Relaxed structures: MgAl2C2

Hydrostatic pressure was applied to MgAl2C2. The atoms and the lattice relaxed at each pressure.

MgAl2C2 (P-3m1), at 2 GPa, relaxed in PBEsol (VASP):
{"group": "P-3m1", "cell": {"a": 3.363, "c": 5.731}, "sites": [["Al", "2d", "1/3", "2/3", 0.6503], ["C", "2d", "1/3", "2/3", 0.2681], ["Mg", "1a", 0, 0, 0]]}

MgAl2C2 (P-3m1), at 2 GPa, relaxed in PBE (GPAW):
{"group": "P-3m1", "cell": {"a": 3.382, "c": 5.785}, "sites": [["Al", "2d", "1/3", "2/3", 0.6504], ["C", "2d", "1/3", "2/3", 0.2685], ["Mg", "1a", 0, 0, 0]]}

MgAl2C2 (P-3m1), at 4 GPa, relaxed in PBEsol (VASP):
{"group": "P-3m1", "cell": {"a": 3.351, "c": 5.694}, "sites": [["Al", "2d", "1/3", "2/3", 0.6506], ["C", "2d", "1/3", "2/3", 0.2672], ["Mg", "1a", 0, 0, 0]]}

MgAl2C2 (P-3m1), at 4 GPa, relaxed in PBE (GPAW):
{"group": "P-3m1", "cell": {"a": 3.369, "c": 5.746}, "sites": [["Al", "2d", "1/3", "2/3", 0.6506], ["C", "2d", "1/3", "2/3", 0.2675], ["Mg", "1a", 0, 0, 0]]}

MgAl2C2 (P-3m1), at 8 GPa, relaxed in PBEsol (VASP):
{"group": "P-3m1", "cell": {"a": 3.329, "c": 5.626}, "sites": [["Al", "2d", "1/3", "2/3", 0.651], ["C", "2d", "1/3", "2/3", 0.2655], ["Mg", "1a", 0, 0, 0]]}

MgAl2C2 (P-3m1), at 8 GPa, relaxed in PBE (GPAW):
{"group": "P-3m1", "cell": {"a": 3.347, "c": 5.675}, "sites": [["Al", "2d", "1/3", "2/3", 0.6511], ["C", "2d", "1/3", "2/3", 0.2658], ["Mg", "1a", 0, 0, 0]]}
